Relaxed structures: TiSnSe4

One point defect at a time was put into TiSnSe4: Se-on-Ti antisite; Sn interstitial. The perfect cell has 24 atoms. Its lattice was held, and the atoms relaxed.

A neutral Se-on-Ti antisite in TiSnSe4 (P3m1), 24-atom cell, relaxed in PBE+D3(BJ) (VASP):
{"group": "P3m1", "cell": {"a": 7.353, "c": 12.061}, "sites": [["Se", "1a", 0, 0, 0.1007], ["Se", "1a", 0, 0, 0.759], ["Se", "1b", "1/3", "2/3", 0.2527], ["Se", "1c", "2/3", "1/3", 0.0087], ["Se", "1c", "2/3", "1/3", 0.484], ["Se", "3d", 0.167, 0.334, 0.4861], ["Se", "3d", 0.1754, 0.3507, 0.0024], ["Se", "3d", 0.3319, 0.166, 0.2498], ["Se", "3d", 0.5006, 0.0012, 0.759], ["Sn", "1b", "1/3", "2/3", 0.6233], ["Sn", "3d", 0.3329, 0.1664, 0.6223], ["Ti", "3d", 0.5047, 0.0095, 0.1376]]}

A neutral Sn interstitial in TiSnSe4 (P3m1), 24-atom cell, spin-polarized, relaxed in PBE+D3(BJ) (VASP):
{"group": "P3m1", "cell": {"a": 7.353, "c": 12.061}, "sites": [["Se", "1a", 0, 0, 0.2559], ["Se", "1b", "1/3", "2/3", 0.0135], ["Se", "1b", "1/3", "2/3", 0.4759], ["Se", "1c", "2/3", "1/3", 0.7493], ["Se", "3d", 0.0027, 0.5014, 0.2625], ["Se", "3d", 0.1772, 0.3543, 0.7499], ["Se", "3d", 0.3304, 0.1652, 0.4722], ["Se", "3d", 0.3457, 0.1729, 0.0179], ["Sn", "1a", 0, 0, 0.6074], ["Sn", "1a", 0, 0, 0.8827], ["Sn", "3d", 0.504, 0.0079, 0.6067], ["Ti", "1c", "2/3", "1/3", 0.1498], ["Ti", "3d", 0.1698, 0.3396, 0.14]]}
